Relaxed structures: Ag2Zn3Ga2

Films of Ag2Zn3Ga2 with (001) faces were cut to different thicknesses. Each has the bulk's composition, and bare surfaces. Indices refer to the conventional cell of the ordered crystal (C2/m). The in-plane lattice was held at the bulk's, and all atoms relaxed.

Ag2Zn3Ga2 (C2/m), relaxed in r2SCAN:
{"group": "C2/m", "cell": {"a": 8.593, "b": 3.843, "c": 6.833, "beta": 92.44}, "sites": [["Ag", "4i", 0.0735, 0.5, 0.7241], ["Ga", "4i", 0.1393, 0, 0.4111], ["Zn", "2a", 0, 0, 0], ["Zn", "4i", 0.2119, 0.5, 0.126]]}

Ag2Zn3Ga2 (C2/m), relaxed in PBEsol:
{"group": "C2/m", "cell": {"a": 8.616, "b": 3.907, "c": 6.543, "beta": 94.91}, "sites": [["Ag", "4i", 0.0704, 0.5, 0.7225], ["Ga", "4i", 0.1424, 0, 0.4138], ["Zn", "2a", 0, 0, 0], ["Zn", "4i", 0.2149, 0.5, 0.1294]]}

The (001) surface of Ag2Zn3Ga2 (C2/m), 6.5 Å film, relaxed in r2SCAN:
7
Lattice="4.7069 0.0181 0 -1.5917 3.5104 0 0 0 18.3957" pbc="T T F"
Ga 1.617 2.849 6.533
Ag -0.697 1.8 7.302
Zn 1.708 0.775 8.308
Zn 2.607 3.298 9.198
Zn 0.39 2.293 10.088
Ag 2.795 1.267 11.094
Ga 0.482 0.218 11.863

The (001) surface of Ag2Zn3Ga2 (C2/m), 6.5 Å film, relaxed in PBEsol:
7
Lattice="4.7304 0 0 -1.6133 3.5581 0 0 0 18.3957" pbc="T T F"
Ga 1.628 2.883 6.561
Ag -0.7 1.827 7.367
Zn 1.713 0.777 8.309
Zn 2.607 3.327 9.198
Zn 0.384 2.319 10.087
Ag 2.797 1.268 11.029
Ga 0.469 0.213 11.835

The (001) surface of Ag2Zn3Ga2 (C2/m), 13.0 Å film, relaxed in r2SCAN:
14
Lattice="4.7069 0.0181 0 -1.5917 3.5104 0 0 0 24.9146" pbc="T T F"
Ga 1.651 2.865 6.464
Ag -0.694 1.801 7.271
Zn 1.698 0.77 8.222
Zn 2.543 3.269 9.188
Zn 0.255 2.232 9.953
Ag 2.661 1.206 11.025
Ga 0.364 0.165 11.858
Ga 1.225 2.672 13.057
Ag 3.636 1.649 13.89
Zn 1.335 0.605 14.962
Zn 2.162 3.096 15.726
Zn -0.108 2.067 16.693
Ag 2.284 1.036 17.644
Ga 3.054 3.501 18.451

The (001) surface of Ag2Zn3Ga2 (C2/m), 13.0 Å film, relaxed in PBEsol:
14
Lattice="4.7304 0 0 -1.6133 3.5581 0 0 0 24.9146" pbc="T T F"
Ga 1.698 2.915 6.591
Ag -0.665 1.843 7.406
Zn 1.735 0.787 8.301
Zn 2.591 3.32 9.272
Zn 0.294 2.278 10.025
Ag 2.693 1.221 11.049
Ga 0.382 0.173 11.889
Ga 1.205 2.691 13.026
Ag 3.624 1.643 13.865
Zn 1.293 0.586 14.89
Zn 2.112 3.103 15.643
Zn -0.148 2.078 16.613
Ag 2.252 1.021 17.509
Ga 3.006 3.508 18.323

The (001) surface of Ag2Zn3Ga2 (C2/m), 19.6 Å film, relaxed in r2SCAN:
21
Lattice="4.7069 0.0181 0 -1.5917 3.5104 0 0 0 31.4336" pbc="T T F"
Ga 1.503 2.797 6.358
Ag 3.871 1.755 7.135
Zn 1.554 0.705 8.101
Zn 2.41 3.209 9.038
Zn 0.117 2.169 9.837
Ag 2.53 1.147 10.877
Ga 0.24 0.109 11.72
Ga 1.105 2.617 12.928
Ag 3.523 1.598 13.84
Zn 1.26 0.571 14.865
Zn 2.098 3.067 15.717
Zn -0.178 2.035 16.569
Ag 2.265 1.027 17.594
Ga 3.092 3.518 18.505
Ga 0.841 2.497 19.713
Ag 3.258 1.477 20.557
Zn 0.964 0.437 21.597
Zn 1.786 2.926 22.396
Zn -0.473 1.902 23.333
Ag 1.918 0.869 24.299
Ga 2.694 3.337 25.076

The (001) surface of Ag2Zn3Ga2 (C2/m), 19.6 Å film, relaxed in PBEsol:
21
Lattice="4.7304 0 0 -1.6133 3.5581 0 0 0 31.4336" pbc="T T F"
Ga 1.499 2.825 6.667
Ag 3.886 1.762 7.433
Zn 1.565 0.71 8.336
Zn 2.446 3.254 9.277
Zn 0.159 2.217 10.054
Ag 2.578 1.169 11.05
Ga 0.28 0.127 11.881
Ga 1.105 2.646 13.009
Ag 3.536 1.603 13.898
Zn 1.252 0.568 14.875
Zn 2.097 3.096 15.717
Zn -0.176 2.065 16.559
Ag 2.272 1.03 17.535
Ga 3.089 3.545 18.424
Ga 0.797 2.506 19.552
Ag 3.229 1.464 20.383
Zn 0.918 0.416 21.38
Zn 1.748 2.937 22.157
Zn -0.488 1.923 23.097
Ag 1.921 0.871 24.001
Ga 2.694 3.366 24.766
